Relaxed structures: Nb2RuTe4

Films of Nb2RuTe4 with (110) faces were cut to different thicknesses. Each has the bulk's composition, and bare surfaces. Indices refer to the conventional cell of the ordered crystal (C2/m). The in-plane lattice was held at the bulk's, and all atoms relaxed.

Nb2RuTe4 (C2/m), relaxed in PBEsol:
{"group": "C2/m", "cell": {"a": 14.016, "b": 3.677, "c": 6.674, "beta": 115.83}, "sites": [["Nb", "4i", 0.2427, 0.5, 0.6783], ["Ru", "2a", 0, 0, 0], ["Te", "4i", 0.0934, 0, 0.4366], ["Te", "4i", 0.1349, 0.5, 0.9713]]}

The (110) surface of Nb2RuTe4 (C2/m), 3.5 Å film, relaxed in r2SCAN:
7
Lattice="6.7371 -0.0283 0 -3.1076 6.6488 0 0 0 15.5777" pbc="T T F"
Te -1.636 5.966 6.236
Te 1.682 2.746 6.545
Ru -0.004 1.039 7.789
Nb 3.653 4.319 7.775
Nb -0.032 4.38 7.802
Te 1.939 5.952 9.033
Te 5.257 2.733 9.342

The (110) surface of Nb2RuTe4 (C2/m), 3.5 Å film, relaxed in PBEsol:
7
Lattice="6.6741 -0.0019 0 -3.0528 6.5703 0 0 0 15.5777" pbc="T T F"
Te -1.543 5.882 6.344
Te 1.718 2.659 6.517
Ru 0 1.029 7.789
Nb 0.11 4.287 7.825
Nb 3.51 4.339 7.753
Te 1.903 5.967 9.06
Te 5.164 2.743 9.233

The (110) surface of Nb2RuTe4 (C2/m), 7.1 Å film, relaxed in r2SCAN:
14
Lattice="6.7371 -0.0283 0 -3.1076 6.6488 0 0 0 19.1083" pbc="T T F"
Te -2.078 5.611 6.44
Te 2.059 2.721 6.82
Nb 0.024 4.278 7.647
Ru 0.115 1.146 7.682
Te 1.374 6.581 8.009
Nb 3.207 4.604 8.87
Te 5.426 2.709 9.335
Te 1.299 0.379 9.773
Nb 0.41 5.133 10.239
Te 2.243 3.157 11.099
Ru -0.129 1.971 11.426
Nb 3.592 5.459 11.462
Te 4.665 0.368 12.289
Te -1.043 4.155 12.668

The (110) surface of Nb2RuTe4 (C2/m), 7.1 Å film, relaxed in PBEsol:
14
Lattice="6.6741 -0.0019 0 -3.0528 6.5703 0 0 0 19.1083" pbc="T T F"
Te -2.037 5.552 6.471
Te 2.09 2.678 6.87
Ru 0.112 1.146 7.706
Nb 0.027 4.194 7.677
Te 1.38 6.497 8.011
Nb 3.26 4.597 8.85
Te 5.329 2.663 9.338
Te 1.344 0.42 9.77
Nb 0.361 5.057 10.258
Te 2.24 3.157 11.098
Ru -0.113 1.939 11.402
Nb 3.594 5.46 11.431
Te 4.583 0.406 12.239
Te -1.016 4.104 12.637

The (110) surface of Nb2RuTe4 (C2/m), 10.6 Å film, relaxed in r2SCAN:
21
Lattice="6.7371 -0.0283 0 -3.1076 6.6488 0 0 0 22.6389" pbc="T T F"
Te -2.119 5.563 6.307
Te 2.087 2.464 6.699
Nb 0.224 4.282 7.362
Ru 0.095 0.978 7.701
Te 4.315 0.091 7.893
Nb 2.901 4.612 8.456
Te -1.22 2.948 9.125
Te -2.143 6.62 9.928
Nb 0.475 5.203 10.06
Te 2.314 3.39 10.919
Ru -0.009 2.078 11.319
Te 4.406 0.737 11.72
Nb 3.137 5.573 12.579
Te -0.982 4.185 12.711
Te 1.202 1.208 13.514
Nb 0.711 6.165 14.182
Te 2.405 4.036 14.746
Ru -0.112 3.178 14.937
Nb 3.389 6.494 15.277
Te 4.633 1.664 15.94
Te -1.006 5.242 16.332

The (110) surface of Nb2RuTe4 (C2/m), 10.6 Å film, relaxed in PBEsol:
21
Lattice="6.6741 -0.0019 0 -3.0528 6.5703 0 0 0 22.6389" pbc="T T F"
Te -2.034 5.689 6.56
Te 2.169 2.469 6.935
Nb 0.39 4.379 7.461
Ru 0.175 1.117 8.11
Te 4.336 0.222 8.181
Nb 2.953 4.643 8.629
Te -1.189 3.154 9.154
Te -1.994 6.453 10.131
Nb 0.565 5.24 10.374
Te 2.319 3.21 10.887
Ru -0.001 2.057 11.319
Te 4.353 0.902 11.752
Nb 3.055 5.442 12.265
Te -1.06 4.231 12.508
Te 1.188 0.96 13.485
Nb 0.667 6.039 14.01
Ru -0.176 2.998 14.528
Te 2.337 3.89 14.458
Nb 3.231 6.304 15.178
Te 4.504 1.643 15.704
Te -1.02 4.996 16.079
